Computed properties of Lu4Ag2LiCuS8 (Cm)

This crystal was built from Lu2AgCuS4 (Pm; itself made from ScCuS2 by substitution) by replacing 50% of the Cu by Li in an ordered pattern.

Method
Structure relaxed by PBEsol in the program VASP. Also run on that structure: mBJ (VASP). Relaxed separately: the machine-learned potential PET-OMAD-S.

Computing times, on virtual CPUs of a shared server
Method | k-points | One run
PBEsol (VASP) | 4×4×4 | 3.8 min on 6 CPUs
mBJ (VASP) | 4×4×4 | 20 min on 6 CPUs
PET-OMAD-S | n/a | under 1 s on 1 CPU
One run is the wall time to compute the 16-atom cell from scratch, at fixed geometry with those k-points, plus any analysis of its bands, orbitals and charges, which differs between methods.

The formation energy's elemental references include the S8 molecule.

Structure
The crystal is monoclinic (Cm). Its primitive cell in extended XYZ format, in Å:
16
Lattice="-6.3211 3.8557 -0.0036 6.3211 3.8557 0.0036 -0.005 -3.8557 -6.6988" pbc="T T T"
S 4.801 3.856 -1.006
S -1.507 3.856 -1.022
S -5.03 1.917 -2.28
S 1.292 1.939 -2.276
S -1.598 1.929 -4.561
S 4.723 1.927 -4.557
S -4.98 0 -5.519
S 1.489 0 -5.539
Li -2.684 0 -5.608
Cu 3.813 0 -5.569
Ag -2.608 1.913 -2.251
Ag 3.713 1.942 -2.248
Lu 0.074 1.928 -6.684
Lu 0.074 -1.928 -6.684
Lu -0.041 0 -3.359
Lu -0.13 3.856 -3.359

Properties
Property | PBEsol | mBJ | PET-OMAD-S
Band gap (eV) | 1.76 | 2.54 | n/a
Formation energy (eV/atom) | −1.492 | n/a | −1.355
Volume per atom (Å³) | 20.41 | n/a | 20.44
Bulk modulus (GPa) | n/a | n/a | 67

In PBEsol the gap is direct in this ordered cell; the valence edge is mainly S p and Cu d. Local-orbital RPBE in the program SIESTA disagrees on the volume per atom, giving 22.73 Å³.

Stability
At 0 K, PET-OMAD-S finds no imaginary vibration at the zone centre. Its PBEsol energy of mixing from Lu2AgCuS4 and Lu2AgLiS4 in the Pm structure is +4 meV/atom.